Relaxed structures: ZrSe2

A uniaxial stress strained ZrSe2 along [11-20]. Positive strain is tensile. The atoms and the rest of the lattice relaxed, so that the only stress is the imposed one.

ZrSe2 (P-3m1), -1.5% uniaxial strain along [11-20], relaxed in PBE+D3(BJ) (GPAW):
{"group": "C2/m", "cell": {"a": 6.485, "b": 3.677, "c": 6.026, "beta": 90.31}, "sites": [["Se", "4i", 0.167, 0.5, 0.7335], ["Zr", "2a", 0, 0, 0]]}

ZrSe2 (P-3m1), -3% uniaxial strain along [11-20], relaxed in PBE+D3(BJ) (GPAW):
{"group": "C2/m", "cell": {"a": 6.5, "b": 3.621, "c": 6.045, "beta": 90.58}, "sites": [["Se", "4i", 0.1677, 0.5, 0.7323], ["Zr", "2a", 0, 0, 0]]}

ZrSe2 (P-3m1), -4.5% uniaxial strain along [11-20], relaxed in PBE+D3(BJ) (GPAW):
{"group": "C2/m", "cell": {"a": 6.517, "b": 3.565, "c": 6.062, "beta": 90.93}, "sites": [["Se", "4i", 0.1678, 0.5, 0.7313], ["Zr", "2a", 0, 0, 0]]}

ZrSe2 (P-3m1), -4.5% uniaxial strain along [11-20], other dimensions held, relaxed in PBE+D3(BJ) (GPAW):
{"group": "C2/m", "cell": {"a": 6.467, "b": 3.565, "c": 6.018, "beta": 90.0}, "sites": [["Se", "4i", 0.171, 0.5, 0.7287], ["Zr", "2a", 0, 0, 0]]}
